Crystal record: Al3GaGeAs2Se (Cm)

This crystal was built from Ga4GeSb2Se (I-42m) by replacing Sb by As, then replacing 75% of the Ga by Al in an ordered pattern.

How was it computed?
The geometry is from HSE06 (our DFT code, 420 eV cutoff) under symmetry constraints. Single-point runs followed with G0W0@HSE06 (VASP). Values from r2SCAN (our DFT code) follow a separate relaxation.

Computing times, on virtual CPUs of a shared Intel Xeon server
Method | k-points | One run
HSE06 (our DFT code) | 3×3×3 | 2.6 min on 1 CPU
r2SCAN (our DFT code) | 6×6×6 | 4.3 min on 1 CPU
r2SCAN+D3(BJ)-ATM+SOC (our DFT code) | 6×6×6 | 5.3 min on 2 CPUs
RS-DDH (our DFT code) | 3×3×3 | 94 s on 1 CPU
G0W0@HSE06 (VASP) | 3×3×3 | not given
evGW0@r2SCAN (VASP) | 3×3×3 | not given
One run is the wall time to compute the 8-atom cell from scratch, at fixed geometry with those k-points, plus any analysis of its bands, orbitals and charges, which differs between methods. One run of RS-DDH (our DFT code) leaves out the run for its permittivity. Semilocal runs correct the energies, forces and stresses of HSE06 (our DFT code) for a coarse k-mesh, and a single run's time leaves them out.

The G0W0@HSE06 k-mesh misses a band edge, which was reached by a step of 0.38 eV along the r2SCAN bands. The HSE06 k-mesh is coarse, which can put its gap about 0.05 eV off.

What does the calculation predict?
Band gap (eV): HSE06 gives 1.82, G0W0@HSE06 gives 2.06, r2SCAN gives 1.53
Formation energy (eV/atom): HSE06 gives −0.496, r2SCAN gives −0.502
Volume per atom (Å³): HSE06 gives 23.42, r2SCAN gives 23.31
Harmonic-mean electron mass (m_e): r2SCAN gives 0.353

In HSE06 the gap is indirect. The self-consistent evGW0@r2SCAN in the program VASP gives a band gap of 1.90 eV. The machine-learned potential MACE-MPA-0+D3(BJ) disagrees on the formation energy, giving −0.323 eV/atom. PBEsol in our DFT code disagrees on the formation energy, giving −0.353 eV/atom.

What is known of its stability?
At 0 K, HSE06 finds no imaginary vibration at the zone centre.

Where are the atoms?
The crystal is monoclinic (Cm). Its primitive cell in extended XYZ format, in Å:
8
Lattice="-2.8708 2.8708 5.7605 2.843 -2.843 5.7329 2.8671 2.8393 -5.7467" pbc="T T T"
Ga -1.542 1.542 7.231
Al 1.472 1.454 4.293
Al 1.453 -1.453 7.184
Al 1.413 1.368 -1.453
Ge 2.829 -2.829 5.713
Se -0.009 0.009 5.741
As 2.867 0 2.872
As -0.004 2.843 2.886